Crystal record: NbWAu8 (Cmmm)

NbWAu8 was built from TaAu4 (I4/mmm) by replacing 50% of the Ta by Nb in an ordered pattern, then replacing Nb by W, then replacing Ta by Nb.

Structure relaxed by r2SCAN in our DFT code. Relaxed separately: PBEsol (our DFT code) and the machine-learned potential PET-MAD-S 1.6.

Computing times, on virtual CPUs of a shared AMD EPYC server
Method | k-points | One run
r2SCAN (our DFT code) | 8×8×8 | 95 s on 2 CPUs
PBEsol (our DFT code) | 8×8×8 | 2 min on 1 CPU
r2SCAN+rVV10 (VASP) | 8×8×8 | not given
HSE06 (our DFT code) | 8×8×8 | 68 s on 16 CPUs
HSE03 (our DFT code) | 8×8×8 | 67 s on 16 CPUs
PET-MAD-S 1.6 | n/a | under 1 s on 1 CPU
One run is the wall time to compute the 10-atom cell from scratch, at fixed geometry with those k-points, plus any analysis of its bands, orbitals and charges, which differs between methods.

The density of states is a broadened average over interpolated bands, and can be 20% or more from the value at the Fermi level itself.

The crystal is orthorhombic (Cmmm). Its primitive cell in JSON:
{"lattice_angstrom": [[2.8783, 2.8783, 0.0], [2.8804, -2.8804, 0.0], [1.4392, 1.4392, -10.4027]], "species": ["W", "Nb", "Au", "Au", "Au", "Au", "Au", "Au", "Au", "Au"], "fractional": [[0.0, 0.0, 0.0], [0.5, 0.5, 0.0], [0.1984, 0.0, 0.6032], [0.6993, 0.5, 0.6014], [0.3007, 0.5, 0.3986], [0.8016, 0.0, 0.3968], [0.404, 0.0, 0.192], [0.9041, 0.5, 0.1917], [0.0959, 0.5, 0.8083], [0.596, 0.0, 0.808]]}

Property | Method and value
Formation energy (eV/atom) | r2SCAN gives 0.042, PBEsol gives 0.015, PET-MAD-S 1.6 gives 0.043
Volume per atom (Å³) | r2SCAN gives 17.25, PBEsol gives 16.79, PET-MAD-S 1.6 gives 17.46
Bulk modulus (GPa) | PBEsol gives 192, PET-MAD-S 1.6 gives 132
Density of states at E_F (states/eV per atom) | r2SCAN gives 0.42, PBEsol gives 0.46

It has no band gap in r2SCAN. It has none in HSE06 or HSE03 either.

At 0 K, r2SCAN finds no imaginary vibration at the zone centre. In r2SCAN it is unstable against its elements.